Relaxed structures: In2PAs

Biaxial strain was applied to In2PAs in the (001) plane. Positive strain is tensile. Indices refer to the conventional cell of the ordered crystal (Cm). On the cubic axes of the simpler crystal in which P and As aren't told apart, (001) is of the type {111}. The atoms and the rest of the lattice relaxed, so that the only stress is the imposed one.

In2PAs (Cm), relaxed in LDA (CP2K):
{"group": "Cm", "cell": {"a": 21.832, "b": 4.205, "c": 7.275, "beta": 109.41}, "sites": [["As", "2a", 0.1236, 0, 0.1242], ["As", "2a", 0.292, 0, 0.6267], ["As", "2a", 0.292, 0.5, 0.124], ["In", "2a", 0.1649, 0, 0.5047], ["In", "2a", 0.1653, 0.5, 0.9921], ["In", "2a", 0.3358, 0.5, 0.5018], ["In", "2a", 0.3371, 0, 0.0047], ["In", "2a", 0.4971, 0.5, 0.9963], ["In", "2a", 0.4998, 0, 0.5006], ["P", "2a", 0.1235, 0.5, 0.6229], ["P", "2a", 0.4592, 0.5, 0.6244], ["P", "2a", 0.4597, 0, 0.1277]]}

In2PAs (Cm), -0.8% biaxial strain in the (001) plane, relaxed in PBEsol (VASP):
12
Lattice="0.7944 -4.1242 -0.0001 -2.3715 -0.4569 -6.9426 10.3081 4.1241 0.0005" pbc="T T T"
In 1.524 -1.845 -6.915
As 6.379 -0.91 -6.074
As 2.378 0.459 -6.073
P -0.81 -2.295 -6.048
In -0.783 -2.289 -3.474
In 2.333 0.449 -3.465
In 6.397 -0.907 -3.447
As 3.966 -1.375 -2.581
P -0.017 -0.003 -2.6
P 7.167 1.38 -2.614
In 7.148 1.377 -0.067
In 0.055 0.01 -0.033

In2PAs (Cm), -0.8% biaxial strain in the (001) plane, relaxed in LDA (CP2K):
12
Lattice="0.7891 -4.0966 0 -2.3545 -0.4535 -6.8962 10.2362 4.0959 -0.0005" pbc="T T T"
In 1.515 -1.832 -6.869
P -0.804 -2.279 -6.009
As 6.334 -0.904 -6.033
As 2.362 0.455 -6.031
In -0.777 -2.274 -3.452
In 6.352 -0.901 -3.424
In 2.318 0.447 -3.442
As 3.94 -1.365 -2.563
P -0.017 -0.003 -2.584
P 7.117 1.371 -2.596
In 7.098 1.367 -0.066
In 0.052 0.01 -0.033

In2PAs (Cm), +0.8% biaxial strain in the (001) plane, relaxed in PBEsol (VASP):
12
Lattice="0.8072 -4.1907 0 -2.4093 -0.4641 -6.874 10.4744 4.1906 -0.0003" pbc="T T T"
In 1.549 -1.876 -6.836
P -0.82 -2.33 -6.003
As 6.484 -0.924 -6.027
As 2.412 0.463 -6.032
In -0.797 -2.326 -3.425
In 6.503 -0.92 -3.396
In 2.369 0.455 -3.418
As 4.029 -1.398 -2.577
P -0.017 -0.003 -2.589
P 7.283 1.403 -2.597
In 0.057 0.012 -0.019
In 7.263 1.4 -0.044

In2PAs (Cm), +0.8% biaxial strain in the (001) plane, relaxed in LDA (CP2K):
12
Lattice="0.8018 -4.1627 0 -2.3922 -0.4608 -6.8258 10.4013 4.1619 -0.0008" pbc="T T T"
In 1.539 -1.862 -6.789
P -0.814 -2.315 -5.961
As 6.438 -0.918 -5.986
As 2.395 0.462 -5.99
In -0.791 -2.311 -3.401
In 6.457 -0.915 -3.373
In 2.354 0.453 -3.395
As 4.002 -1.388 -2.559
P -0.016 -0.003 -2.571
P 7.232 1.393 -2.58
In 0.054 0.01 -0.017
In 7.212 1.389 -0.043

In2PAs (Cm), +1.6% biaxial strain in the (001) plane, relaxed in PBEsol (VASP):
12
Lattice="0.8136 -4.224 0 -2.429 -0.4678 -6.8418 10.5575 4.2238 0.0005" pbc="T T T"
In 1.561 -1.891 -6.799
P -0.825 -2.348 -5.981
As 6.536 -0.931 -6.006
As 2.429 0.466 -6.012
In 6.555 -0.927 -3.372
In 2.387 0.458 -3.396
In 9.753 1.879 -3.401
As 4.061 -1.41 -2.574
P -0.017 -0.003 -2.583
P 7.34 1.415 -2.589
In 0.057 0.012 -0.011
In 7.319 1.411 -0.035

In2PAs (Cm), +1.6% biaxial strain in the (001) plane, relaxed in LDA (CP2K):
12
Lattice="0.8082 -4.1957 0 -2.4117 -0.4645 -6.793 10.4838 4.195 0" pbc="T T T"
In 1.551 -1.876 -6.751
As 6.489 -0.926 -5.963
As 2.411 0.465 -5.97
P -0.819 -2.333 -5.939
In 2.372 0.457 -3.372
In 9.686 1.865 -3.377
In 6.51 -0.922 -3.349
As 4.033 -1.399 -2.556
P -0.016 -0.003 -2.564
P 7.29 1.404 -2.571
In 0.055 0.011 -0.01
In 7.268 1.4 -0.033

In2PAs (Cm), +1.6% biaxial strain in the (001) plane, other dimensions held, relaxed in PBEsol (VASP):
12
Lattice="0.8136 -4.224 0 -2.4285 -0.4678 -6.9088 10.5575 4.2238 -0.0002" pbc="T T T"
In 1.562 -1.891 -6.87
As 6.535 -0.931 -6.06
As 2.43 0.466 -6.064
P -0.824 -2.348 -6.035
In -0.804 -2.345 -3.442
In 6.554 -0.927 -3.412
In 2.388 0.458 -3.434
As 4.06 -1.41 -2.591
P -0.016 -0.003 -2.602
P 7.341 1.415 -2.611
In 0.056 0.012 -0.017
In 7.32 1.41 -0.043

In2PAs (Cm), +1.6% biaxial strain in the (001) plane, other dimensions held, relaxed in LDA (CP2K):
12
Lattice="0.8082 -4.1957 0 -2.4118 -0.4646 -6.8614 10.4838 4.195 0.0002" pbc="T T T"
In 1.552 -1.876 -6.824
P -0.819 -2.333 -5.994
As 6.488 -0.926 -6.018
As 2.412 0.465 -6.022
In -0.798 -2.33 -3.418
In 6.508 -0.922 -3.39
In 2.373 0.457 -3.411
As 4.032 -1.399 -2.573
P -0.016 -0.003 -2.585
P 7.289 1.404 -2.592
In 0.054 0.01 -0.016
In 7.268 1.4 -0.041
